Relaxed structures: Pt3NiSi4

Biaxial strain was applied to Pt3NiSi4 in the (001) plane. Positive strain is tensile. Indices refer to the conventional cell of the ordered crystal (Pm). The atoms and the rest of the lattice relaxed, so that the only stress is the imposed one.

Pt3NiSi4 (Pm), -0.5% biaxial strain in the (001) plane, relaxed in PBE (VASP):
{"group": "Pm", "cell": {"a": 5.476, "b": 3.553, "c": 5.973, "beta": 90.21}, "sites": [["Ni", "1a", 0.5012, 0, 0.3027], ["Pt", "1a", 0.0021, 0, 0.1987], ["Pt", "1b", 0.0026, 0.5, 0.8078], ["Pt", "1b", 0.4999, 0.5, 0.6825], ["Si", "1a", 0.1862, 0, 0.5753], ["Si", "1a", 0.6668, 0, 0.9309], ["Si", "1b", 0.3314, 0.5, 0.0929], ["Si", "1b", 0.8099, 0.5, 0.4091]]}

Pt3NiSi4 (Pm), -1.5% biaxial strain in the (001) plane, relaxed in PBE (VASP):
{"group": "Pm", "cell": {"a": 5.421, "b": 3.517, "c": 6.036, "beta": 90.23}, "sites": [["Ni", "1a", 0.5024, 0, 0.3026], ["Pt", "1a", 0.0033, 0, 0.1993], ["Pt", "1b", 0.0017, 0.5, 0.808], ["Pt", "1b", 0.4992, 0.5, 0.683], ["Si", "1a", 0.1858, 0, 0.5733], ["Si", "1a", 0.6671, 0, 0.9329], ["Si", "1b", 0.3323, 0.5, 0.091], ["Si", "1b", 0.8081, 0.5, 0.4099]]}

Pt3NiSi4 (Pm), -1.5% biaxial strain in the (001) plane, other dimensions held, relaxed in PBE (VASP):
{"group": "Pm", "cell": {"a": 5.421, "b": 3.517, "c": 5.942, "beta": 90.2}, "sites": [["Ni", "1a", 0.5034, 0, 0.3045], ["Pt", "1a", 0.0044, 0, 0.1972], ["Pt", "1b", 0.0006, 0.5, 0.8084], ["Pt", "1b", 0.498, 0.5, 0.6818], ["Si", "1a", 0.1845, 0, 0.5744], ["Si", "1a", 0.6653, 0, 0.9319], ["Si", "1b", 0.3336, 0.5, 0.093], ["Si", "1b", 0.8102, 0.5, 0.4088]]}
